Relaxed structures from a DFT study of interstitial Fe in GaP (F-43m)

They can include metastable forms and reference structures, such as a clean host or a free molecule. Learned potentials proposed many of the starting structures, and made any amorphous part.

A periodic cell (FeGa27P27, charge +2, atomic moments summing to 3.6 μB), relaxed in r2SCAN:
55
Lattice="-8.178 0 8.178 0 8.178 8.178 -8.178 8.178 0" pbc="T T T"
Ga -0.032 2.698 2.69
Ga -2.745 5.442 2.714
Ga -5.49 8.175 2.687
P -4.102 4.084 4.075
P -6.826 6.803 4.081
P -9.559 9.54 4.082
Ga -2.745 2.73 5.432
Ga -5.462 5.442 5.433
Ga -8.203 8.167 5.402
Ga -0.028 5.466 5.456
Ga -10.837 5.593 5.516
Ga -2.72 8.167 5.457
Ga -5.631 10.819 5.537
P -6.825 4.081 6.792
P -4.106 6.801 6.796
P -12.273 9.539 6.796
P -9.557 12.254 6.797
P -9.488 6.832 6.866
P -6.873 9.456 6.861
Ga -5.487 2.697 8.146
Ga -8.164 5.4 8.19
Ga -2.72 5.463 8.152
Ga -5.427 8.147 8.187
Ga -10.953 8.166 8.151
Ga -0.014 8.168 8.163
Ga -8.193 10.927 8.158
Ga -2.725 10.878 8.162
Ga -5.496 13.654 8.164
P -9.564 4.081 9.528
P -12.275 6.804 9.529
P -6.825 6.8 9.529
P -15.017 9.533 9.516
P -9.491 9.456 9.478
P -4.109 9.54 9.529
P -12.272 12.245 9.511
P -6.827 12.248 9.528
P -9.561 14.997 9.52
Ga -10.813 10.816 10.724
Ga -5.482 5.469 10.875
Ga -8.166 8.148 10.927
Ga -2.722 8.192 10.874
Ga -5.46 10.905 10.896
Ga -8.191 13.654 10.86
P -9.56 6.803 12.247
P -6.826 9.54 12.247
P -9.574 12.25 12.248
P -12.275 9.554 12.256
P -15.026 12.248 12.259
P -12.27 15.003 12.263
Fe -12.164 12.082 12.364
Ga -5.481 8.192 13.633
Ga -8.192 10.878 13.631
P -9.548 9.524 14.985
P -12.286 12.251 14.958
P -15.014 14.997 14.972

A periodic cell (FeGa27P27, charge +4), relaxed in r2SCAN:
55
Lattice="-8.178 0 8.178 0 8.178 8.178 -8.178 8.178 0" pbc="T T T"
Ga -0.074 0.105 0.074
Ga -2.691 2.739 0.052
Ga -5.472 5.468 0.168
Ga -2.652 0.085 2.639
Ga -0.059 2.719 2.676
Ga -5.447 2.724 2.755
Ga -2.749 5.441 2.756
Ga -8.156 5.457 2.75
Ga -5.462 8.165 2.75
P -4.098 4.075 4.103
P -6.809 6.803 4.101
P -9.537 9.533 4.121
Ga -5.449 0.084 5.448
Ga -2.747 2.729 5.447
Ga -10.758 5.471 5.438
Ga -8.159 8.169 5.443
Ga -5.453 10.821 5.445
Ga -8.165 2.735 5.466
Ga -5.452 5.449 5.455
Ga -0.147 5.478 5.47
Ga -2.744 8.172 5.463
P -6.807 4.079 6.809
P -9.52 6.828 6.842
P -4.093 6.805 6.81
P -12.253 9.518 6.839
P -6.828 9.539 6.825
P -9.554 12.231 6.834
Ga -5.464 2.735 8.163
Ga -8.162 5.44 8.161
Ga -2.743 5.456 8.153
Ga -10.892 8.178 8.201
Ga -5.44 8.175 8.152
Ga -8.18 10.903 8.188
P -6.838 6.836 9.511
P -9.539 9.542 9.54
P -4.118 9.542 9.533
P -12.241 12.234 9.52
P -9.532 14.937 9.535
P -9.542 4.132 9.551
P -12.242 6.826 9.575
P -14.96 9.543 9.56
P -6.832 12.226 9.574
Ga -5.45 5.463 10.747
Ga -8.194 8.181 10.889
Ga -10.9 10.895 10.898
P -9.563 6.83 12.248
P -9.522 12.231 12.245
P -12.26 9.534 12.26
P -6.837 9.517 12.261
P -14.954 12.313 12.3
P -12.279 14.892 12.287
Fe -13.647 13.657 13.638
P -9.559 9.55 14.971
P -12.312 12.315 14.957
P -14.981 14.891 15.008

A periodic cell (FeGa27P27, charge +4, atomic moments summing to 3.6 μB), relaxed in r2SCAN:
55
Lattice="-8.178 0 8.178 0 8.178 8.178 -8.178 8.178 0" pbc="T T T"
Ga -0.082 0.09 0.082
Ga -2.681 2.694 0.075
Ga -5.469 5.475 0.142
Ga -2.675 0.092 2.675
Ga -0.074 2.695 2.68
Ga -5.46 2.757 2.753
Ga -8.175 5.473 2.753
Ga -2.758 5.464 2.758
Ga -5.473 8.176 2.757
P -4.103 4.087 4.108
P -6.822 6.807 4.11
P -9.547 9.545 4.136
Ga -5.468 0.151 5.465
Ga -8.179 2.755 5.473
Ga -2.751 2.755 5.464
Ga -10.788 5.472 5.46
Ga -5.462 5.463 5.464
Ga -0.141 5.475 5.469
Ga -8.174 8.179 5.458
Ga -2.755 8.177 5.474
Ga -5.462 10.792 5.463
P -6.821 4.089 6.824
P -4.105 6.806 6.824
P -6.842 9.527 6.845
P -9.565 12.251 6.846
P -9.536 6.836 6.85
P -12.26 9.557 6.851
Ga -5.472 2.754 8.18
Ga -8.175 5.459 8.175
Ga -2.75 5.472 8.177
Ga -10.907 8.204 8.2
Ga -5.455 8.179 8.175
Ga -8.193 10.915 8.193
P -6.85 6.838 9.536
P -12.262 12.25 9.54
P -9.556 4.125 9.558
P -12.257 6.839 9.571
P -14.976 9.542 9.563
P -4.133 9.545 9.551
P -9.552 9.551 9.552
P -6.843 12.251 9.568
P -9.555 14.963 9.559
Ga -5.461 5.473 10.786
Ga -8.201 8.206 10.906
Ga -10.91 10.915 10.911
P -9.569 6.839 12.258
P -12.259 9.525 12.261
P -6.85 9.559 12.259
P -14.993 12.266 12.293
P -9.537 12.25 12.263
P -12.281 14.987 12.285
Fe -13.643 13.649 13.645
P -9.56 9.544 14.978
P -12.288 12.265 14.997
P -15.003 14.988 15.007

A periodic cell (FeGa27P27, atomic moments summing to 2.1 μB), relaxed in r2SCAN:
55
Lattice="-8.178 0 8.178 0 8.178 8.178 -8.178 8.178 0" pbc="T T T"
Ga 0 0.002 0.001
Ga -2.725 5.451 2.727
Ga -10.899 8.175 2.725
Ga -5.457 8.178 2.724
Ga -8.171 10.901 2.732
P -4.087 4.084 4.091
P -6.814 6.809 4.091
P -9.541 9.538 4.094
Ga -8.178 8.174 5.439
Ga -5.452 5.449 5.453
Ga -10.864 5.5 5.496
Ga -2.723 8.177 5.457
Ga -10.902 10.903 5.455
Ga -5.498 10.852 5.503
Ga -8.172 13.629 5.458
P -6.814 4.085 6.817
P -9.524 6.824 6.834
P -4.089 6.808 6.817
P -12.264 9.537 6.816
P -6.829 9.515 6.835
P -9.538 12.262 6.818
Ga -8.179 5.433 8.181
Ga -10.918 8.175 8.181
Ga -5.435 8.174 8.182
Ga -13.629 10.9 8.181
Ga -8.179 10.913 8.181
Ga -2.726 10.9 8.176
Ga -10.897 13.631 8.181
Ga -5.458 13.631 8.176
P -9.541 4.082 9.546
P -12.266 6.81 9.544
P -6.831 6.825 9.527
P -14.993 9.538 9.541
P -9.528 9.52 9.532
P -4.089 9.539 9.547
P -12.264 12.271 9.537
P -6.816 12.263 9.543
P -9.537 14.994 9.54
Ga -5.491 5.501 10.862
Ga -8.178 8.175 10.921
Ga -10.864 10.859 10.863
Ga -5.454 10.904 10.905
Ga -8.182 13.63 10.901
P -9.54 6.809 12.27
P -12.269 9.529 12.269
P -6.814 9.537 12.269
P -14.991 12.27 12.273
Fe -12.282 12.296 12.273
P -9.539 12.271 12.266
P -12.266 14.999 12.268
Ga -8.181 10.902 13.63
Ga -13.632 16.352 13.635
P -9.539 9.538 14.995
P -12.271 12.27 15
P -14.996 14.995 14.999

A periodic cell (FeGa27P27, charge -2), relaxed in r2SCAN:
55
Lattice="-8.178 0 8.178 0 8.178 8.178 -8.178 8.178 0" pbc="T T T"
P -4.083 4.081 4.084
P -6.813 6.821 4.086
P -9.537 9.522 4.09
Ga -10.899 10.881 5.45
Ga -5.448 5.454 5.45
Ga -8.177 8.182 5.472
Ga -8.182 13.618 5.46
P -6.815 4.087 6.819
P -9.556 6.778 6.777
P -4.085 6.823 6.816
P -12.269 9.526 6.814
P -6.782 9.564 6.783
P -9.541 12.25 6.818
Ga -8.177 0.011 8.177
Ga -8.187 5.466 8.19
Ga -10.895 8.15 8.152
Ga -5.467 8.188 8.182
Ga -13.617 10.896 8.175
Ga -8.162 10.887 8.162
Ga -10.898 13.615 8.165
Ga -5.458 13.618 8.186
P -9.527 4.057 9.539
P -12.26 6.811 9.535
P -9.524 9.507 9.527
P -4.076 9.522 9.543
P -12.241 12.25 9.518
P -6.817 12.247 9.542
P -9.532 14.971 9.536
P -6.774 6.781 9.557
P -14.985 9.549 9.551
Ga -10.883 5.444 10.886
Ga -13.611 8.175 10.896
Ga -8.15 8.15 10.898
Ga -16.321 10.92 10.947
Ga -10.889 10.888 10.889
Ga -5.448 10.878 10.898
Ga -13.566 13.576 10.909
Ga -8.163 13.612 10.899
Ga -10.908 16.315 10.916
P -9.517 12.249 12.243
P -9.533 6.812 12.266
P -12.254 9.524 12.255
P -6.809 9.524 12.274
P -15.026 12.315 12.274
P -12.281 15.044 12.273
Fe -13.352 13.322 13.366
Ga -10.895 8.178 13.616
Ga -13.583 10.92 13.589
Ga -8.173 10.896 13.618
Ga -10.911 13.578 13.571
Ga -13.631 16.331 13.637
P -9.548 9.552 14.989
P -12.276 12.312 15.034
P -15.005 14.996 15.008
Ga -10.938 10.928 16.327

A periodic cell (FeGa27P27, charge -2, atomic moments summing to 1.6 μB), relaxed in r2SCAN:
55
Lattice="-8.178 0 8.178 0 8.178 8.178 -8.178 8.178 0" pbc="T T T"
Ga -2.7 0.008 2.701
Ga -8.096 5.499 2.687
P -4.077 4.104 4.078
P -6.771 6.889 4.069
P -9.517 9.541 4.075
Ga -8.142 2.745 5.405
Ga -5.434 5.498 5.436
Ga -8.266 8.082 5.439
Ga -10.883 10.907 5.438
Ga -5.796 10.652 5.798
P -6.787 4.106 6.791
P -9.607 6.703 6.785
P -4.068 6.892 6.773
P -12.244 9.526 6.788
P -9.514 12.281 6.789
P -7.034 9.31 7.037
Ga -8.143 0.049 8.142
Ga -5.402 2.744 8.141
Ga -2.687 5.499 8.094
Ga -8.179 5.431 8.187
Ga -13.593 5.462 8.163
Ga -10.894 8.143 8.151
Ga -8.234 10.927 8.234
Ga -5.435 8.081 8.27
P -12.18 12.298 9.428
P -9.516 9.489 9.524
P -4.071 9.543 9.518
P -14.961 9.592 9.523
P -6.789 12.282 9.517
P -9.497 15.022 9.497
P -9.546 4.077 9.552
P -6.774 6.695 9.62
P -12.272 6.856 9.556
Ga -10.835 10.944 10.835
Ga -10.888 5.485 10.889
Ga -8.145 8.139 10.899
Ga -13.538 8.324 10.944
Ga -5.437 10.907 10.883
Ga -16.308 10.95 10.928
Ga -13.524 13.496 10.934
P -6.785 9.528 12.248
P -9.433 12.301 12.185
P -12.231 15.003 12.235
P -9.556 6.858 12.274
P -12.272 9.829 12.274
P -14.988 12.237 12.346
Fe -12.773 12.037 12.776
Ga -10.945 8.325 13.538
Ga -10.925 13.509 13.537
Ga -8.165 5.462 13.591
Ga -13.592 16.336 13.594
P -9.522 9.592 14.962
P -12.339 12.245 14.984
P -14.975 15.007 14.975
Ga -10.924 10.955 16.308

A periodic cell (FeGa27P27, charge -1, atomic moments summing to 1.3 μB), relaxed in r2SCAN:
55
Lattice="-8.178 0 8.178 0 8.178 8.178 -8.178 8.178 0" pbc="T T T"
Ga -5.441 5.43 0.045
Ga -2.679 0.01 2.681
P -4.081 4.081 4.085
P -6.811 6.807 4.081
P -9.525 9.541 4.089
Ga -5.436 0.028 5.439
Ga -5.445 5.451 5.448
Ga -5.429 10.826 5.426
Ga -0.026 5.439 5.455
Ga -8.18 8.166 5.455
Ga -10.898 10.897 5.451
P -6.807 4.083 6.811
P -9.555 6.784 6.792
P -4.077 6.806 6.817
P -12.261 9.547 6.827
P -6.814 9.519 6.819
P -9.55 12.256 6.829
Ga -16.316 8.177 8.142
Ga -8.18 5.452 8.177
Ga -10.899 8.159 8.164
Ga -5.456 8.163 8.185
Ga -13.613 10.913 8.182
Ga -8.172 10.894 8.174
Ga -10.9 13.616 8.182
P -9.536 4.072 9.535
P -12.259 6.816 9.545
P -14.972 9.538 9.535
P -9.529 9.518 9.531
P -4.087 9.537 9.528
P -12.253 12.269 9.546
P -9.506 14.983 9.512
P -6.799 6.786 9.557
P -6.826 12.252 9.555
Ga -10.892 5.447 10.896
Ga -13.618 8.174 10.902
Ga -8.165 8.161 10.905
Ga -16.334 10.904 10.901
Ga -10.895 10.895 10.898
Ga -5.448 10.895 10.901
Ga -13.582 13.622 10.929
Ga -8.176 13.616 10.902
P -9.537 6.811 12.269
P -12.249 9.514 12.256
P -6.821 9.544 12.268
P -15.048 12.249 12.318
P -9.534 12.263 12.254
P -12.248 15.107 12.255
Fe -13.34 13.285 13.33
Ga -10.897 8.172 13.622
Ga -8.178 10.907 13.619
Ga -10.922 13.611 13.571
P -9.534 9.538 14.981
P -12.312 12.265 15.038
P -14.956 14.961 14.973
Ga -10.914 10.911 16.333

A periodic cell (FeGa27P27, charge +1, atomic moments summing to 2.9 μB), relaxed in r2SCAN:
55
Lattice="-8.178 0 8.178 0 8.178 8.178 -8.178 8.178 0" pbc="T T T"
Ga -0.018 2.709 2.703
Ga -2.739 5.449 2.718
P -4.097 4.081 4.079
P -6.813 6.814 4.08
P -9.553 9.533 4.08
Ga -2.737 2.723 5.438
Ga -5.454 5.45 5.437
Ga -8.212 8.148 5.414
Ga -10.875 5.482 5.457
Ga -0.013 5.461 5.456
Ga -5.621 10.821 5.586
P -6.816 4.085 6.796
P -9.546 6.797 6.817
P -4.095 6.814 6.795
P -12.27 9.533 6.798
P -9.547 12.252 6.803
P -6.888 9.446 6.871
Ga -5.472 2.707 8.152
Ga -8.194 5.411 8.16
Ga -2.713 5.468 8.152
Ga -5.435 8.143 8.19
Ga -10.944 8.153 8.153
Ga -8.198 10.908 8.178
Ga -2.728 10.884 8.168
Ga -5.478 13.638 8.166
P -9.561 4.081 9.534
P -12.279 6.808 9.536
P -6.845 6.792 9.517
P -15.006 9.54 9.523
P -9.518 9.467 9.498
P -4.103 9.531 9.533
P -12.262 12.253 9.499
P -6.821 12.252 9.527
P -9.541 14.996 9.523
Ga -10.788 10.873 10.772
Ga -5.487 5.477 10.85
Ga -13.645 8.196 10.886
Ga -8.174 8.151 10.919
Ga -2.721 8.178 10.879
Ga -5.458 10.9 10.895
Ga -8.167 13.649 10.871
P -6.819 9.531 12.25
P -9.516 12.259 12.242
P -9.557 6.81 12.258
P -12.296 9.604 12.264
Fe -12.299 12.09 12.273
P -15.011 12.24 12.274
P -12.278 14.997 12.25
Ga -10.917 8.2 13.612
Ga -5.47 8.179 13.627
Ga -8.172 10.887 13.627
P -9.545 9.536 14.977
P -12.301 12.236 14.98
P -15.005 14.996 14.983
Ga -8.186 8.181 16.341

A periodic cell (FeGa27P27, charge +3, atomic moments summing to 4.3 μB), relaxed in r2SCAN:
55
Lattice="-8.178 0 8.178 0 8.178 8.178 -8.178 8.178 0" pbc="T T T"
Ga -0.066 0.072 0.067
Ga -2.666 2.673 0.067
Ga -5.453 5.459 0.13
Ga -2.666 0.073 2.664
Ga -5.447 2.74 2.742
Ga -0.067 2.672 2.666
Ga -2.745 5.443 2.746
Ga -8.165 5.457 2.743
Ga -5.461 8.159 2.748
P -4.094 4.085 4.099
P -6.811 6.801 4.099
P -9.536 9.534 4.125
Ga -2.739 2.739 5.449
Ga -8.16 8.162 5.449
Ga -5.455 0.133 5.454
Ga -8.167 2.739 5.462
Ga -5.453 5.447 5.456
Ga -10.779 5.458 5.454
Ga -0.129 5.459 5.452
Ga -2.746 8.162 5.462
Ga -5.454 10.78 5.453
P -6.812 4.085 6.814
P -9.525 6.833 6.84
P -4.094 6.803 6.814
P -6.833 9.524 6.837
P -12.248 9.552 6.838
P -9.555 12.247 6.833
Ga -5.461 2.737 8.168
Ga -8.164 5.444 8.164
Ga -2.741 5.457 8.167
Ga -10.897 8.188 8.189
Ga -5.446 8.162 8.162
Ga -8.184 10.903 8.184
P -9.542 4.118 9.545
P -6.84 6.835 9.525
P -9.543 9.547 9.542
P -4.121 9.537 9.539
P -12.253 12.246 9.529
P -9.542 14.958 9.546
P -12.244 6.832 9.562
P -14.963 9.535 9.553
P -6.831 12.246 9.557
Ga -5.455 5.459 10.777
Ga -8.19 8.189 10.896
Ga -10.901 10.903 10.901
P -9.56 6.834 12.246
P -6.838 9.553 12.248
P -12.249 9.523 12.251
P -9.527 12.246 12.254
P -14.987 12.259 12.277
P -12.269 14.983 12.273
Fe -13.631 13.631 13.634
P -9.548 9.536 14.967
P -12.272 12.259 14.991
P -14.992 14.982 14.996

A periodic cell (FeGa27P27, charge +2, atomic moments summing to 3.6 μB), relaxed in r2SCAN:
55
Lattice="-8.178 0 8.178 0 8.178 8.178 -8.178 8.178 0" pbc="T T T"
Ga -2.738 2.724 0.02
Ga -2.743 0.008 2.739
Ga -5.459 2.725 2.742
Ga -2.725 5.459 2.753
Ga -8.181 10.92 2.751
P -4.086 4.075 4.094
P -6.798 6.813 4.099
P -9.562 9.551 4.089
Fe -8.208 5.485 5.459
Ga -5.36 5.467 5.462
Ga -2.725 8.174 5.463
Ga -8.192 8.275 5.471
Ga -10.902 10.917 5.471
Ga -5.47 10.918 5.465
Ga -8.188 13.63 5.468
P -6.844 4.087 6.814
P -4.083 6.832 6.848
P -6.809 9.55 6.847
P -12.285 9.553 6.81
P -9.548 12.269 6.83
P -9.564 6.815 6.867
Ga -5.453 8.188 8.201
Ga -13.609 10.899 8.224
Ga -8.19 10.917 8.184
Ga -10.903 13.63 8.185
Ga -5.473 13.636 8.186
Ga -8.18 16.349 8.184
Ga -8.192 5.463 8.3
Ga -10.981 8.256 8.255
P -15.023 9.553 9.548
P -9.565 15.012 9.547
P -9.564 4.074 9.57
P -12.28 6.793 9.562
P -6.807 6.835 9.572
P -9.527 9.547 9.564
P -4.098 9.546 9.561
P -12.281 12.296 9.555
P -6.814 12.254 9.552
Ga -8.189 13.643 10.825
Ga -8.195 8.169 10.934
Ga -13.591 8.254 10.862
Ga -10.96 10.888 10.87
Ga -13.652 13.629 10.931
P -9.549 6.81 12.29
P -12.271 9.549 12.305
P -6.809 9.524 12.271
P -9.542 12.246 12.299
P -15.004 12.27 12.289
P -12.29 15.008 12.271
Ga -8.189 10.797 13.646
Ga -11.011 13.649 13.657
Ga -13.65 16.347 13.655
P -9.563 9.526 15.025
P -12.286 12.254 15.026
P -15.006 14.986 15.008

A periodic cell (FeGa27P27, charge +1, atomic moments summing to 2.8 μB), relaxed in r2SCAN:
55
Lattice="-8.178 0 8.178 0 8.178 8.178 -8.178 8.178 0" pbc="T T T"
Ga -5.524 5.512 0.035
Ga -2.766 5.412 2.726
Ga -8.169 5.509 2.682
Ga -5.492 8.164 2.704
Ga -8.213 10.872 2.736
P -4.117 4.054 4.094
P -6.825 6.809 4.099
P -9.569 9.51 4.096
Ga -5.485 5.415 5.444
Ga -2.757 8.042 5.449
Ga -8.209 8.154 5.454
Ga -10.93 10.876 5.454
Ga -5.538 10.899 5.492
Ga -8.212 13.591 5.457
P -6.842 4.064 6.821
P -9.56 6.783 6.822
P -4.134 6.762 6.829
P -12.293 9.512 6.811
P -6.847 9.501 6.83
P -9.569 12.233 6.82
Ga -5.473 2.699 8.168
Ga -8.209 5.421 8.181
Ga -5.487 8.14 8.183
Ga -10.93 8.158 8.167
Ga -8.198 10.887 8.18
Ga -2.788 10.897 8.243
Ga -10.932 13.591 8.178
Ga -8.19 16.341 8.19
P -9.563 4.062 9.55
P -6.844 6.775 9.544
P -15.02 9.534 9.539
P -9.548 9.498 9.527
P -4.129 9.497 9.549
P -12.3 12.238 9.542
P -6.838 12.25 9.543
P -9.586 14.986 9.521
P -12.278 6.807 9.552
Ga -10.89 10.889 10.837
Ga -8.206 8.14 10.899
Ga -5.475 10.885 10.9
Ga -13.661 13.598 10.906
Ga -10.93 16.334 10.913
P -6.831 9.5 12.245
P -9.521 12.259 12.223
P -9.558 6.759 12.251
P -12.272 9.504 12.288
P -15.026 12.24 12.265
P -12.298 14.959 12.261
Ga -5.471 8.158 13.624
Fe -10.934 10.857 13.627
Ga -8.139 10.891 13.593
Ga -10.926 13.639 13.63
P -9.593 9.509 14.968
P -12.335 12.267 15.04
P -15.038 14.987 14.97

A periodic cell (FeGa27P27, atomic moments summing to 2 μB), relaxed in r2SCAN:
55
Lattice="-8.178 0 8.178 0 8.178 8.178 -8.178 8.178 0" pbc="T T T"
Ga -0.025 2.748 2.724
Ga -2.755 5.465 2.737
P -4.114 4.092 4.089
P -6.83 6.856 4.086
P -9.57 9.558 4.08
Ga -5.451 5.468 5.434
Ga -2.746 2.739 5.455
Fe -8.192 5.412 5.464
Ga -0.023 5.467 5.456
Ga -8.203 8.24 5.462
Ga -2.757 8.188 5.459
P -6.862 4.113 6.812
P -4.116 6.824 6.822
P -9.572 6.858 6.817
P -12.295 9.558 6.809
P -6.824 9.561 6.826
P -9.56 12.277 6.82
Ga -5.478 2.754 8.168
Ga -8.228 5.471 8.209
Ga -2.746 5.465 8.181
Ga -10.947 8.211 8.195
Ga -5.476 8.187 8.184
Ga -0.024 8.181 8.187
Ga -8.197 10.915 8.183
Ga -2.752 10.909 8.184
Ga -5.473 13.641 8.185
P -9.58 4.099 9.546
P -6.84 6.831 9.545
P -4.109 9.543 9.548
P -15.026 9.568 9.529
P -9.557 9.555 9.549
P -12.294 12.284 9.539
P -6.825 12.266 9.547
P -12.296 6.821 9.554
P -9.559 14.995 9.553
Ga -5.474 5.472 10.903
Ga -13.648 8.228 10.89
Ga -8.205 8.189 10.91
Ga -2.743 8.183 10.906
Ga -10.931 10.927 10.897
Ga -5.473 10.906 10.91
Ga -8.176 13.632 10.89
P -9.568 6.826 12.274
P -6.83 9.54 12.27
P -12.283 9.563 12.276
P -15.015 12.284 12.267
P -9.552 12.264 12.284
P -12.281 14.999 12.268
Ga -5.468 8.181 13.632
Ga -13.65 10.928 13.63
Ga -8.2 10.86 13.641
Ga -10.944 13.632 13.645
P -9.572 9.538 15.009
P -12.285 12.275 15.007
P -15.012 15.001 14.999

A periodic cell (FeGa27P27, atomic moments summing to 2 μB), relaxed in r2SCAN:
55
Lattice="-8.178 0 8.178 0 8.178 8.178 -8.178 8.178 0" pbc="T T T"
Ga -2.724 2.723 0.013
Ga -2.778 0.055 2.734
Ga -8.156 5.516 2.744
Ga -5.482 2.839 2.769
P -4.084 4.164 4.117
P -6.804 6.876 4.103
P -9.569 9.578 4.071
Ga -5.448 0.037 5.437
Ga -8.119 2.848 5.442
Ga -2.736 2.76 5.447
Ga -8.205 8.226 5.441
Ga -10.911 5.475 5.455
Ga -5.421 5.558 5.487
P -6.78 4.173 6.842
P -9.551 6.849 6.81
P -12.269 9.573 6.811
P -6.842 9.577 6.811
P -9.546 12.287 6.81
P -4.035 6.922 6.892
Ga -8.126 0.044 8.141
Ga -5.449 2.757 8.177
Ga -13.623 5.48 8.168
Ga -8.203 5.489 8.186
Ga -10.909 8.214 8.177
Ga -5.527 8.232 8.221
Ga -8.188 10.94 8.19
Ga -10.902 13.608 8.193
Fe -2.501 8.383 8.325
P -9.555 4.102 9.535
P -12.269 6.847 9.537
P -14.995 9.581 9.531
P -9.545 9.569 9.549
P -6.828 12.323 9.536
P -9.534 14.992 9.519
P -6.847 6.833 9.562
P -4.199 9.595 9.589
P -12.275 12.283 9.553
Ga -8.189 2.755 10.896
Ga -10.903 5.486 10.892
Ga -5.464 5.476 10.905
Ga -13.632 8.221 10.889
Ga -8.184 8.224 10.926
Ga -10.894 10.941 10.915
P -9.541 6.832 12.265
P -12.276 9.577 12.258
P -6.813 9.592 12.274
P -14.997 12.284 12.269
P -9.532 12.323 12.261
P -12.276 15.009 12.264
Ga -8.18 5.475 13.629
Ga -10.865 8.248 13.586
Ga -13.633 10.929 13.637
P -9.47 9.597 14.893
P -12.261 12.274 15.001
P -14.978 15.012 14.972

A periodic cell (FeGa27P27, charge -1, atomic moments summing to 1.4 μB), relaxed in r2SCAN:
55
Lattice="-8.178 0 8.178 0 8.178 8.178 -8.178 8.178 0" pbc="T T T"
Ga -5.436 2.732 2.716
Ga -8.165 5.476 2.703
Fe -2.758 2.453 2.782
P -4.046 4.143 4.05
P -6.801 6.825 4.072
P -9.501 9.546 4.095
Ga -5.434 0.026 5.428
Ga -8.171 2.738 5.437
Ga -2.709 2.747 5.437
Ga -5.438 5.439 5.419
Ga -8.171 8.183 5.44
P -6.809 4.093 6.8
P -9.54 6.823 6.801
P -4.078 6.81 6.79
P -6.805 9.54 6.8
P -12.258 9.574 6.79
P -9.525 12.29 6.793
Ga -10.895 8.212 8.146
Ga -8.175 0.015 8.167
Ga -5.447 2.739 8.163
Ga -8.19 5.444 8.166
Ga -13.616 5.475 8.165
Ga -2.706 5.47 8.157
Ga -5.448 8.169 8.156
Ga -8.152 10.931 8.153
P -6.816 6.816 9.527
P -12.264 6.86 9.512
P -14.995 9.563 9.525
P -9.521 9.562 9.518
P -4.118 9.558 9.476
P -12.258 12.285 9.519
P -6.793 12.288 9.531
P -9.536 15.005 9.526
P -9.569 4.129 9.559
Ga -8.172 2.741 10.892
Ga -10.896 5.536 10.9
Ga -5.447 5.465 10.892
Ga -13.632 8.202 10.888
Ga -8.154 8.206 10.888
Ga -2.722 8.181 10.877
Ga -10.89 10.926 10.882
P -9.528 12.287 12.25
P -12.262 15.008 12.24
P -9.515 6.859 12.264
P -12.255 9.56 12.252
P -6.796 9.568 12.252
P -14.987 12.283 12.252
Ga -8.164 5.476 13.612
Ga -10.898 8.197 13.627
Ga -13.626 10.92 13.624
Ga -10.906 13.652 13.605
P -9.531 9.561 14.986
P -12.256 12.29 14.98
P -14.976 15.016 14.977
Ga -10.9 10.906 16.338

A periodic cell (FeGa27P27, charge -1, atomic moments summing to 1.4 μB), relaxed in r2SCAN:
55
Lattice="-8.178 0 8.178 0 8.178 8.178 -8.178 8.178 0" pbc="T T T"
Ga -0.1 2.697 2.735
P -4.095 4.077 4.063
P -6.83 6.784 4.065
P -9.595 9.497 4.094
Ga -2.743 2.711 5.434
Ga -5.466 5.431 5.434
Ga -8.194 8.145 5.425
Ga -5.502 10.882 5.496
P -4.094 6.846 6.736
P -6.789 4.036 6.809
P -9.542 6.758 6.776
P -12.261 9.51 6.773
P -6.862 9.505 6.817
P -9.525 12.26 6.759
Ga -8.145 0.056 8.144
Ga -8.169 5.408 8.147
Ga -2.656 5.541 8.064
Ga -10.906 8.143 8.131
Ga -5.469 8.147 8.15
Ga -13.526 10.88 8.18
Ga -8.202 10.888 8.154
P -12.173 12.395 9.411
P -9.568 4.087 9.518
P -12.281 6.807 9.511
P -6.81 6.761 9.52
P -9.545 9.506 9.489
P -4.105 9.518 9.509
P -6.823 12.251 9.503
P -9.503 15.024 9.502
P -15.05 9.569 9.605
Fe -13.403 10.738 10.632
Ga -10.935 10.89 10.761
Ga -13.619 13.533 10.849
Ga -10.923 5.455 10.873
Ga -13.636 8.143 10.86
Ga -2.746 8.144 10.868
Ga -8.173 8.152 10.85
Ga -5.461 10.892 10.875
Ga -8.193 13.613 10.869
P -9.555 6.825 12.224
P -6.821 9.517 12.231
P -15.026 12.219 12.245
P -9.573 12.228 12.197
P -12.286 14.936 12.216
P -12.371 9.584 12.262
Ga -10.928 8.234 13.548
Ga -8.169 5.465 13.574
Ga -5.439 8.151 13.577
Ga -8.182 10.914 13.587
Ga -10.918 13.588 13.581
P -9.55 9.551 14.95
P -12.289 12.263 14.976
P -14.991 15.002 14.959
Ga -10.92 10.896 16.328
Ga -13.641 13.634 16.329

A periodic cell (FeGa27P27, charge -2), relaxed in r2SCAN:
55
Lattice="-8.178 0 8.178 0 8.178 8.178 -8.178 8.178 0" pbc="T T T"
Ga -2.708 2.719 0.033
Ga -5.43 5.434 0.022
Ga -5.425 2.705 2.749
Ga -2.703 5.435 2.752
Ga -10.88 8.145 2.773
Ga -5.462 8.185 2.784
Ga -8.177 10.868 2.77
P -4.026 4.041 4.102
P -6.767 6.741 4.082
P -9.483 9.461 4.143
Ga -8.179 2.808 5.489
Ga -5.364 5.425 5.456
Ga -8.175 8.007 5.509
Ga -13.613 8.193 5.47
Ga -10.863 10.839 5.476
Ga -5.443 10.87 5.504
Ga -8.155 13.62 5.477
Ga -10.877 5.447 5.572
Fe -8.432 5.354 5.76
P -6.779 4.186 6.804
P -4.047 6.813 6.836
P -6.811 9.462 6.812
P -9.514 12.235 6.836
P -9.597 6.897 6.946
P -12.274 9.553 6.859
Ga -5.489 2.79 8.166
Ga -8.225 5.439 8.215
Ga -5.444 8.143 8.206
Ga -16.344 8.199 8.192
Ga -8.155 10.838 8.183
Ga -10.882 13.613 8.205
Ga -10.936 8.201 8.26
P -6.774 12.215 9.522
P -9.513 14.997 9.545
P -9.527 4.067 9.591
P -12.281 6.798 9.602
P -6.816 6.792 9.575
P -4.065 9.502 9.57
P -14.974 9.553 9.561
P -9.533 9.554 9.599
P -12.248 12.258 9.575
Ga -8.13 13.6 10.849
Ga -8.148 8.191 10.936
Ga -13.601 13.639 10.938
Ga -10.843 10.966 10.993
P -9.521 6.814 12.296
P -12.238 9.552 12.301
P -6.812 9.575 12.312
P -14.971 12.244 12.298
P -9.485 12.378 12.268
P -12.237 14.971 12.334
Ga -10.872 8.195 13.666
P -9.508 9.568 15.005
P -12.262 12.245 15.031
P -14.973 14.993 15.021
